Relaxed structures: Mg3BN3

Biaxial strain was applied to Mg3BN3 in the (10-10) plane. Positive strain is tensile. The atoms and the rest of the lattice relaxed, so that the only stress is the imposed one.

Mg3BN3 (P63/mmc), -0.8% biaxial strain in the (10-10) plane, relaxed in HSE06:
{"group": "Cmcm", "cell": {"a": 3.505, "b": 6.163, "c": 15.889}, "sites": [["B", "4a", 0, 0, 0], ["Mg", "4c", 0, 0.001, 0.25], ["Mg", "8f", 0, 0.3299, 0.6228], ["N", "4c", 0, 0.3301, 0.75], ["N", "8f", 0, 0.0016, 0.084]]}

Mg3BN3 (P63/mmc), -0.8% biaxial strain in the (10-10) plane, relaxed in PBEsol:
{"group": "Cmcm", "cell": {"a": 3.508, "b": 6.17, "c": 15.905}, "sites": [["B", "4a", 0, 0, 0], ["Mg", "4c", 0, 0.0012, 0.25], ["Mg", "8f", 0, 0.3296, 0.6225], ["N", "4c", 0, 0.3298, 0.75], ["N", "8f", 0, 0.0018, 0.0845]]}

Mg3BN3 (P63/mmc), -0.8% biaxial strain in the (10-10) plane, relaxed in r2SCAN:
{"group": "Cmcm", "cell": {"a": 3.507, "b": 6.166, "c": 15.877}, "sites": [["B", "4a", 0, 0, 0], ["Mg", "4c", 0, 0.001, 0.25], ["Mg", "8f", 0, 0.3299, 0.6226], ["N", "4c", 0, 0.3301, 0.75], ["N", "8f", 0, 0.0016, 0.0842]]}

Mg3BN3 (P63/mmc), +0.8% biaxial strain in the (10-10) plane, relaxed in HSE06:
{"group": "Cmcm", "cell": {"a": 3.562, "b": 6.077, "c": 16.145}, "sites": [["B", "4a", 0, 0, 0], ["Mg", "4c", 0, 0.0007, 0.75], ["Mg", "8f", 0, 0.3365, 0.6229], ["N", "4c", 0, 0.3363, 0.75], ["N", "8f", 0, 0.0014, 0.5829]]}

Mg3BN3 (P63/mmc), +0.8% biaxial strain in the (10-10) plane, relaxed in PBEsol:
{"group": "Cmcm", "cell": {"a": 3.565, "b": 6.08, "c": 16.162}, "sites": [["B", "4a", 0, 0, 0], ["Mg", "4c", 0, 0.0001, 0.25], ["Mg", "8f", 0, 0.336, 0.6227], ["N", "4c", 0, 0.3356, 0.75], ["N", "8f", 0, 0.0007, 0.5834]]}

Mg3BN3 (P63/mmc), +0.8% biaxial strain in the (10-10) plane, relaxed in r2SCAN:
{"group": "Cmcm", "cell": {"a": 3.563, "b": 6.08, "c": 16.134}, "sites": [["B", "4a", 0, 0, 0], ["Mg", "4c", 0, 0.0005, 0.75], ["Mg", "8f", 0, 0.3364, 0.6227], ["N", "4c", 0, 0.3362, 0.75], ["N", "8f", 0, 0.0012, 0.5831]]}

Mg3BN3 (P63/mmc), +1.6% biaxial strain in the (10-10) plane, relaxed in HSE06:
{"group": "Cmcm", "cell": {"a": 3.59, "b": 6.035, "c": 16.274}, "sites": [["B", "4a", 0, 0, 0], ["Mg", "4c", 0, 0.001, 0.75], ["Mg", "8f", 0, 0.3395, 0.6229], ["N", "4c", 0, 0.3389, 0.75], ["N", "8f", 0, 0.0025, 0.5823]]}

Mg3BN3 (P63/mmc), +1.6% biaxial strain in the (10-10) plane, relaxed in PBEsol:
{"group": "Cmcm", "cell": {"a": 3.593, "b": 6.035, "c": 16.29}, "sites": [["B", "4a", 0, 0, 0], ["Mg", "4c", 0, 0.0004, 0.75], ["Mg", "8f", 0, 0.3393, 0.6227], ["N", "4c", 0, 0.3386, 0.75], ["N", "8f", 0, 0.002, 0.5828]]}

Mg3BN3 (P63/mmc), +1.6% biaxial strain in the (10-10) plane, relaxed in r2SCAN:
{"group": "Cmcm", "cell": {"a": 3.591, "b": 6.037, "c": 16.262}, "sites": [["B", "4a", 0, 0, 0], ["Mg", "4c", 0, 0.001, 0.75], ["Mg", "8f", 0, 0.3395, 0.6227], ["N", "4c", 0, 0.3389, 0.75], ["N", "8f", 0, 0.0024, 0.5826]]}

Mg3BN3 (P63/mmc), +1.6% biaxial strain in the (10-10) plane, other dimensions held, relaxed in HSE06:
{"group": "Cmcm", "cell": {"a": 3.59, "b": 6.12, "c": 16.274}, "sites": [["B", "4a", 0, 0, 0], ["Mg", "4c", 0, 0.0004, 0.75], ["Mg", "8f", 0, 0.3364, 0.6229], ["N", "4c", 0, 0.3361, 0.75], ["N", "8f", 0, 0.0012, 0.5824]]}

Mg3BN3 (P63/mmc), +1.6% biaxial strain in the (10-10) plane, other dimensions held, relaxed in PBEsol:
{"group": "Cmcm", "cell": {"a": 3.593, "b": 6.125, "c": 16.29}, "sites": [["B", "4a", 0, 0, 0], ["Mg", "4c", 0, 0.0004, 0.75], ["Mg", "8f", 0, 0.3365, 0.6227], ["N", "4c", 0, 0.3362, 0.75], ["N", "8f", 0, 0.0012, 0.5829]]}

Mg3BN3 (P63/mmc), +1.6% biaxial strain in the (10-10) plane, other dimensions held, relaxed in r2SCAN:
{"group": "Cmcm", "cell": {"a": 3.591, "b": 6.123, "c": 16.262}, "sites": [["B", "4a", 0, 0, 0], ["Mg", "4c", 0, 0.0004, 0.75], ["Mg", "8f", 0, 0.3364, 0.6227], ["N", "4c", 0, 0.3361, 0.75], ["N", "8f", 0, 0.0012, 0.5827]]}
